Relaxed structures: BaLaAuSi3

In BaLaAuSi3, every Ba atom was replaced by Ca, Sr or Eu. Each began in the structure of BaLaAuSi3, and the atoms and the lattice relaxed within its symmetry.

CaLaAuSi3 (Amm2), relaxed in LDA (VASP):
{"group": "Amm2", "cell": {"a": 4.194, "b": 8.504, "c": 14.088}, "sites": [["Au", "2a", 0, 0, 0.1725], ["Au", "2b", 0.5, 0, 0.9084], ["Ca", "4e", 0.5, 0.2459, 0.2492], ["La", "4d", 0, 0.2493, 0.0012], ["Si", "2a", 0, 0, 0.341], ["Si", "2a", 0, 0, 0.662], ["Si", "2a", 0, 0, 0.8269], ["Si", "2b", 0.5, 0, 0.0829], ["Si", "2b", 0.5, 0, 0.4205], ["Si", "2b", 0.5, 0, 0.585]]}

SrLaAuSi3 (Amm2), relaxed in LDA (VASP):
{"group": "Amm2", "cell": {"a": 4.204, "b": 8.775, "c": 14.256}, "sites": [["Au", "2a", 0, 0, 0.1709], ["Au", "2b", 0.5, 0, 0.9111], ["La", "4d", 0, 0.2496, 0.5007], ["Si", "2a", 0, 0, 0.3421], ["Si", "2a", 0, 0, 0.6611], ["Si", "2a", 0, 0, 0.8286], ["Si", "2b", 0.5, 0, 0.081], ["Si", "2b", 0.5, 0, 0.4215], ["Si", "2b", 0.5, 0, 0.5835], ["Sr", "4e", 0.5, 0.247, 0.2495]]}

CaLaAuSi3 (Amm2), held on the lattice of BaLaAuSi3, relaxed in r2SCAN (VASP):
{"group": "Amm2", "cell": {"a": 4.292, "b": 9.319, "c": 14.623}, "sites": [["Au", "2a", 0, 0, 0.1727], ["Au", "2b", 0.5, 0, 0.9096], ["Ca", "4e", 0.5, 0.2466, 0.25], ["La", "4d", 0, 0.2493, 0.5002], ["Si", "2a", 0, 0, 0.342], ["Si", "2a", 0, 0, 0.6604], ["Si", "2a", 0, 0, 0.8272], ["Si", "2b", 0.5, 0, 0.0817], ["Si", "2b", 0.5, 0, 0.4222], ["Si", "2b", 0.5, 0, 0.5839]]}

CaLaAuSi3 (Amm2), held on the lattice of BaLaAuSi3, relaxed in LDA (VASP):
{"group": "Amm2", "cell": {"a": 4.216, "b": 9.071, "c": 14.472}, "sites": [["Au", "2a", 0, 0, 0.172], ["Au", "2b", 0.5, 0, 0.9103], ["Ca", "4e", 0.5, 0.2463, 0.2497], ["La", "4d", 0, 0.2484, 0.5007], ["Si", "2a", 0, 0, 0.3401], ["Si", "2a", 0, 0, 0.6622], ["Si", "2a", 0, 0, 0.8282], ["Si", "2b", 0.5, 0, 0.0815], ["Si", "2b", 0.5, 0, 0.4213], ["Si", "2b", 0.5, 0, 0.5836]]}
